Relaxed structures: Ba2LaIrO6

Biaxial strain was applied to Ba2LaIrO6 in the (0001) plane. Positive strain is tensile. The atoms and the rest of the lattice relaxed, so that the only stress is the imposed one.

Ba2LaIrO6 (R-3), spin-polarized, relaxed in PBE (Quantum ESPRESSO):
{"group": "R-3", "cell": {"a": 6.135, "c": 14.821}, "sites": [["Ba", "6c", 0, 0, 0.252], ["Ir", "3b", 0, 0, 0.5], ["La", "3a", 0, 0, 0], ["O", "18f", 0.0306, 0.555, 0.2437]]}

Ba2LaIrO6 (R-3), -2.4% biaxial strain in the (0001) plane, spin-polarized, relaxed in PBE (Quantum ESPRESSO):
{"group": "R-3", "cell": {"a": 5.987, "c": 15.409}, "sites": [["Ba", "6c", 0, 0, 0.2433], ["Ir", "3b", 0, 0, 0.5], ["La", "3a", 0, 0, 0], ["O", "18f", 0.0243, 0.4843, 0.2411]]}

Ba2LaIrO6 (R-3), -1.2% biaxial strain in the (0001) plane, spin-polarized, relaxed in PBE (Quantum ESPRESSO):
{"group": "R-3", "cell": {"a": 6.061, "c": 15.076}, "sites": [["Ba", "6c", 0, 0, 0.2485], ["Ir", "3b", 0, 0, 0.5], ["La", "3a", 0, 0, 0], ["O", "18f", 0.0279, 0.4784, 0.2426]]}

Ba2LaIrO6 (R-3), +1.2% biaxial strain in the (0001) plane, spin-polarized, relaxed in PBE (Quantum ESPRESSO):
{"group": "R-3", "cell": {"a": 6.208, "c": 14.62}, "sites": [["Ba", "6c", 0, 0, 0.2544], ["Ir", "3b", 0, 0, 0.5], ["La", "3a", 0, 0, 0], ["O", "18f", 0.0325, 0.5576, 0.2445]]}

Ba2LaIrO6 (R-3), +2.4% biaxial strain in the (0001) plane, spin-polarized, relaxed in PBE (Quantum ESPRESSO):
{"group": "R-3", "cell": {"a": 6.281, "c": 14.449}, "sites": [["Ba", "6c", 0, 0, 0.2564], ["Ir", "3b", 0, 0, 0.5], ["La", "3a", 0, 0, 0], ["O", "18f", 0.0341, 0.5586, 0.2451]]}

Ba2LaIrO6 (R-3), +2.4% biaxial strain in the (0001) plane, other dimensions held, spin-polarized, relaxed in PBE (Quantum ESPRESSO):
{"group": "R-3", "cell": {"a": 6.281, "c": 14.825}, "sites": [["Ba", "6c", 0, 0, 0.2556], ["Ir", "3b", 0, 0, 0.5], ["La", "3a", 0, 0, 0], ["O", "18f", 0.0336, 0.5525, 0.2444]]}
